Relaxed structures: FeCo14Ge

One point defect at a time was put into FeCo14Ge: Co vacancy (site 1 of 5); Co vacancy (site 3 of 5); Ge-on-Co antisite (site 3 of 5). The perfect cell has 32 atoms. Its lattice was held, and the atoms relaxed.

FeCo14Ge (P4/mmm), spin-polarized, relaxed in r2SCAN:
{"group": "P4/mmm", "cell": {"a": 4.985, "c": 7.126}, "sites": [["Co", "1b", 0, 0, 0.5], ["Co", "1d", 0.5, 0.5, 0.5], ["Co", "2e", 0, 0.5, 0.5], ["Co", "2f", 0, 0.5, 0], ["Co", "8r", 0.2486, 0.2486, 0.2569], ["Fe", "1a", 0, 0, 0], ["Ge", "1c", 0.5, 0.5, 0]]}

A neutral Co vacancy (site 1 of 5) in FeCo14Ge (P4/mmm), 32-atom cell, spin-polarized, relaxed in r2SCAN:
{"group": "I4/mmm", "cell": {"a": 7.05, "c": 14.252}, "sites": [["Co", "2b", 0, 0, 0.5], ["Co", "4c", 0, 0.5, 0], ["Co", "8f", 0.25, 0.25, 0.25], ["Co", "8h", 0.2481, 0.2481, 0], ["Co", "16n", 0, 0.2463, 0.1199], ["Co", "16n", 0, 0.2489, 0.3783], ["Fe", "4e", 0, 0, 0.2493], ["Ge", "4d", 0, 0.5, 0.25]]}

A neutral Co vacancy (site 1 of 5) in FeCo14Ge (P4/mmm), 32-atom cell, spin-polarized, relaxed in PBEsol:
{"group": "I4/mmm", "cell": {"a": 6.952, "c": 14.002}, "sites": [["Co", "2b", 0, 0, 0.5], ["Co", "4c", 0, 0.5, 0], ["Co", "8f", 0.25, 0.25, 0.25], ["Co", "8h", 0.2472, 0.2472, 0], ["Co", "16n", 0, 0.243, 0.1196], ["Co", "16n", 0, 0.2489, 0.3781], ["Fe", "4e", 0, 0, 0.2504], ["Ge", "4d", 0, 0.5, 0.25]]}

A neutral Co vacancy (site 3 of 5) in FeCo14Ge (P4/mmm), 32-atom cell, spin-polarized, relaxed in r2SCAN:
{"group": "Fmmm", "cell": {"a": 9.97, "b": 9.97, "c": 14.252}, "sites": [["Co", "4b", 0, 0, 0.5], ["Co", "8e", 0.25, 0.25, 0], ["Co", "8f", 0.25, 0.25, 0.25], ["Co", "8g", 0.2476, 0, 0], ["Co", "8h", 0, 0.2476, 0], ["Co", "8i", 0, 0, 0.2502], ["Co", "32p", 0.1235, 0.1219, 0.1198], ["Co", "32p", 0.1258, 0.1245, 0.3787], ["Fe", "8d", 0.25, 0, 0.25], ["Ge", "8c", 0, 0.25, 0.25]]}

A neutral Co vacancy (site 3 of 5) in FeCo14Ge (P4/mmm), 32-atom cell, spin-polarized, relaxed in PBEsol:
{"group": "Fmmm", "cell": {"a": 9.832, "b": 9.832, "c": 14.002}, "sites": [["Co", "4b", 0, 0, 0.5], ["Co", "8e", 0.25, 0.25, 0], ["Co", "8f", 0.25, 0.25, 0.25], ["Co", "8g", 0.2499, 0, 0.5], ["Co", "8h", 0, 0.2485, 0], ["Co", "8i", 0, 0, 0.2499], ["Co", "32p", 0.1231, 0.1211, 0.1197], ["Co", "32p", 0.1266, 0.1238, 0.378], ["Fe", "8d", 0.25, 0, 0.25], ["Ge", "8c", 0, 0.25, 0.25]]}

A neutral Ge-on-Co antisite (site 3 of 5) in FeCo14Ge (P4/mmm), 32-atom cell, spin-polarized, relaxed in r2SCAN:
{"group": "Fmmm", "cell": {"a": 9.97, "b": 9.97, "c": 14.252}, "sites": [["Co", "4b", 0, 0, 0.5], ["Co", "8e", 0.25, 0.25, 0], ["Co", "8f", 0.25, 0.25, 0.25], ["Co", "8g", 0.2463, 0, 0.5], ["Co", "8h", 0, 0.2458, 0.5], ["Co", "8i", 0, 0, 0.2498], ["Co", "32p", 0.1249, 0.1236, 0.3778], ["Co", "32p", 0.1273, 0.1263, 0.1233], ["Fe", "8d", 0.25, 0, 0.25], ["Ge", "4a", 0, 0, 0], ["Ge", "8c", 0, 0.25, 0.25]]}

A neutral Ge-on-Co antisite (site 3 of 5) in FeCo14Ge (P4/mmm), 32-atom cell, spin-polarized, relaxed in PBEsol:
{"group": "Fmmm", "cell": {"a": 9.832, "b": 9.832, "c": 14.002}, "sites": [["Co", "4b", 0, 0, 0.5], ["Co", "8e", 0.25, 0.25, 0], ["Co", "8f", 0.25, 0.25, 0.25], ["Co", "8g", 0.245, 0, 0.5], ["Co", "8h", 0, 0.2456, 0.5], ["Co", "8i", 0, 0, 0.2495], ["Co", "32p", 0.1256, 0.1233, 0.3774], ["Co", "32p", 0.128, 0.1256, 0.1241], ["Fe", "8d", 0.25, 0, 0.25], ["Ge", "4a", 0, 0, 0], ["Ge", "8c", 0, 0.25, 0.25]]}
